Relaxed structures: SrCdO2

In SrCdO2, every Sr atom was replaced by Ca or Ba. Each began in the structure of SrCdO2, and the atoms and the lattice relaxed within its symmetry.

SrCdO2 (P3121), relaxed in LDA (Quantum ESPRESSO):
{"group": "P3_121", "cell": {"a": 5.846, "c": 6.879}, "sites": [["Cd", "3b", 0, 0.3771, "1/6"], ["O", "6c", 0.0436, 0.6478, 0.929], ["Sr", "3a", 0, 0.3584, "2/3"]]}

SrCdO2 (P3121), relaxed in r2SCAN+rVV10 (our DFT code):
{"group": "P3_121", "cell": {"a": 5.93, "c": 6.965}, "sites": [["Cd", "3b", 0, 0.3779, "1/6"], ["O", "6c", 0.046, 0.6495, 0.9298], ["Sr", "3a", 0, 0.3576, "2/3"]]}

SrCdO2 (P3121), relaxed in SCAN+rVV10 (VASP):
{"group": "P3_121", "cell": {"a": 5.95, "c": 6.984}, "sites": [["Cd", "3b", 0, 0.3793, "1/6"], ["O", "6c", 0.0456, 0.6498, 0.9291], ["Sr", "3a", 0, 0.3575, "2/3"]]}

SrCdO2 (P3121), relaxed in PBEsol0+SOC (our DFT code):
{"group": "P3_121", "cell": {"a": 5.882, "c": 6.936}, "sites": [["Cd", "3b", 0, 0.3817, "1/6"], ["O", "6c", 0.0467, 0.6504, 0.929], ["Sr", "3a", 0, 0.3585, "2/3"]]}

SrCdO2 (P3121), relaxed in HSE06 (our DFT code):
{"group": "P3_121", "cell": {"a": 5.942, "c": 7.024}, "sites": [["Cd", "3b", 0, 0.3819, "1/6"], ["O", "6c", 0.0458, 0.6501, 0.9284], ["Sr", "3a", 0, 0.3591, "2/3"]]}

SrCdO2 (P3121), relaxed in WC (SIESTA):
{"group": "P3_121", "cell": {"a": 5.937, "c": 6.996}, "sites": [["Cd", "3b", 0, 0.3793, "1/6"], ["O", "6c", 0.0434, 0.6486, 0.9286], ["Sr", "3a", 0, 0.3594, "2/3"]]}

CaCdO2 (P3121), relaxed in PBEsol (our DFT code):
{"group": "P3_121", "cell": {"a": 5.711, "c": 6.784}, "sites": [["Ca", "3a", 0, 0.3686, "2/3"], ["Cd", "3b", 0, 0.3704, "1/6"], ["O", "6c", 0.0128, 0.6328, 0.9192]]}

CaCdO2 (P3121), relaxed in r2SCAN+rVV10 (our DFT code):
{"group": "P3_121", "cell": {"a": 5.726, "c": 6.772}, "sites": [["Ca", "3a", 0, 0.3678, "2/3"], ["Cd", "3b", 0, 0.3692, "1/6"], ["O", "6c", 0.0132, 0.6331, 0.9198]]}

CaCdO2 (P3121), relaxed in SCAN+rVV10 (VASP):
{"group": "P3_121", "cell": {"a": 5.745, "c": 6.786}, "sites": [["Ca", "3a", 0, 0.3673, "2/3"], ["Cd", "3b", 0, 0.367, "1/6"], ["O", "6c", 0.0131, 0.6323, 0.92]]}

CaCdO2 (P3121), relaxed in PBEsol0+SOC (our DFT code):
{"group": "P3_121", "cell": {"a": 5.683, "c": 6.751}, "sites": [["Ca", "3a", 0, 0.3681, "2/3"], ["Cd", "3b", 0, 0.3721, "1/6"], ["O", "6c", 0.0153, 0.6342, 0.9198]]}

CaCdO2 (P3121), relaxed in HSE06 (our DFT code):
{"group": "P3_121", "cell": {"a": 5.739, "c": 6.833}, "sites": [["Ca", "3a", 0, 0.3689, "2/3"], ["Cd", "3b", 0, 0.3721, "1/6"], ["O", "6c", 0.0142, 0.6338, 0.9194]]}

CaCdO2 (P3121), relaxed in WC (SIESTA):
{"group": "P3_121", "cell": {"a": 5.734, "c": 6.799}, "sites": [["Ca", "3a", 0, 0.3683, "2/3"], ["Cd", "3b", 0, 0.3703, "1/6"], ["O", "6c", 0.0111, 0.6317, 0.9184]]}

BaCdO2 (P3121), relaxed in LDA (Quantum ESPRESSO):
{"group": "P3_121", "cell": {"a": 6.053, "c": 7.054}, "sites": [["Ba", "3a", 0, 0.3499, "2/3"], ["Cd", "3b", 0, 0.3853, "1/6"], ["O", "6c", 0.0747, 0.6643, 0.9404]]}

BaCdO2 (P3121), relaxed in r2SCAN+rVV10 (our DFT code):
{"group": "P3_121", "cell": {"a": 6.124, "c": 7.135}, "sites": [["Ba", "3a", 0, 0.3495, "2/3"], ["Cd", "3b", 0, 0.3856, "1/6"], ["O", "6c", 0.0752, 0.6644, 0.9402]]}

BaCdO2 (P3121), relaxed in SCAN+rVV10 (VASP):
{"group": "P3_121", "cell": {"a": 6.135, "c": 7.149}, "sites": [["Ba", "3a", 0, 0.3494, "2/3"], ["Cd", "3b", 0, 0.387, "1/6"], ["O", "6c", 0.0732, 0.664, 0.9389]]}

BaCdO2 (P3121), relaxed in PBEsol0+SOC (our DFT code):
{"group": "P3_121", "cell": {"a": 6.077, "c": 7.092}, "sites": [["Ba", "3a", 0, 0.3506, "2/3"], ["Cd", "3b", 0, 0.3909, "1/6"], ["O", "6c", 0.0747, 0.6658, 0.9386]]}

CaCdO2 (P3121), held on the lattice of SrCdO2, relaxed in r2SCAN (our DFT code):
{"group": "P3_121", "cell": {"a": 5.95, "c": 7.009}, "sites": [["Ca", "3a", 0, 0.3706, "2/3"], ["Cd", "3b", 0, 0.3761, "1/6"], ["O", "6c", 0.0166, 0.6342, 0.9186]]}

CaCdO2 (P3121), held on the lattice of SrCdO2, relaxed in PBEsol (our DFT code):
{"group": "P3_121", "cell": {"a": 5.91, "c": 6.979}, "sites": [["Ca", "3a", 0, 0.371, "2/3"], ["Cd", "3b", 0, 0.3763, "1/6"], ["O", "6c", 0.0158, 0.6338, 0.9182]]}

CaCdO2 (P3121), held on the lattice of SrCdO2, relaxed in r2SCAN+rVV10 (our DFT code):
{"group": "P3_121", "cell": {"a": 5.93, "c": 6.965}, "sites": [["Ca", "3a", 0, 0.3697, "2/3"], ["Cd", "3b", 0, 0.3751, "1/6"], ["O", "6c", 0.0163, 0.6344, 0.9188]]}

CaCdO2 (P3121), held on the lattice of SrCdO2, relaxed in SCAN+rVV10 (VASP):
{"group": "P3_121", "cell": {"a": 5.95, "c": 6.984}, "sites": [["Ca", "3a", 0, 0.3683, "2/3"], ["Cd", "3b", 0, 0.378, "1/6"], ["O", "6c", 0.0173, 0.6354, 0.9181]]}

CaCdO2 (P3121), held on the lattice of SrCdO2, relaxed in PBEsol0+SOC (our DFT code):
{"group": "P3_121", "cell": {"a": 5.882, "c": 6.936}, "sites": [["Ca", "3a", 0, 0.3702, "2/3"], ["Cd", "3b", 0, 0.3775, "1/6"], ["O", "6c", 0.019, 0.6353, 0.9191]]}

CaCdO2 (P3121), held on the lattice of SrCdO2, relaxed in HSE06 (our DFT code):
{"group": "P3_121", "cell": {"a": 5.943, "c": 7.023}, "sites": [["Ca", "3a", 0, 0.3713, "2/3"], ["Cd", "3b", 0, 0.3772, "1/6"], ["O", "6c", 0.0176, 0.6345, 0.9187]]}

CaCdO2 (P3121), held on the lattice of SrCdO2, relaxed in WC (SIESTA):
{"group": "P3_121", "cell": {"a": 5.937, "c": 6.996}, "sites": [["Ca", "3a", 0, 0.3709, "2/3"], ["Cd", "3b", 0, 0.3761, "1/6"], ["O", "6c", 0.0141, 0.6328, 0.9175]]}
